Relaxed structures: MnNiZn2

In MnNiZn2, every Zn atom was replaced by Al or Ag. Each began in the structure of MnNiZn2, and the atoms and the lattice relaxed within its symmetry.

MnNiZn2 (P4/mmm), spin-polarized, relaxed in LDA (GPAW):
{"group": "P4/mmm", "cell": {"a": 2.637, "c": 6.628}, "sites": [["Mn", "1a", 0, 0, 0], ["Ni", "1b", 0, 0, 0.5], ["Zn", "2h", 0.5, 0.5, 0.2617]]}

MnNiAl2 (P4/mmm), spin-polarized, relaxed in LDA (GPAW):
{"group": "P4/mmm", "cell": {"a": 2.767, "c": 6.15}, "sites": [["Al", "2h", 0.5, 0.5, 0.26], ["Mn", "1a", 0, 0, 0], ["Ni", "1b", 0, 0, 0.5]]}

MnNiAg2 (P4/mmm), held on the lattice of MnNiZn2, spin-polarized, relaxed in LDA (GPAW):
{"group": "P4/mmm", "cell": {"a": 2.637, "c": 6.628}, "sites": [["Ag", "2h", 0.5, 0.5, 0.2585], ["Mn", "1a", 0, 0, 0], ["Ni", "1b", 0, 0, 0.5]]}
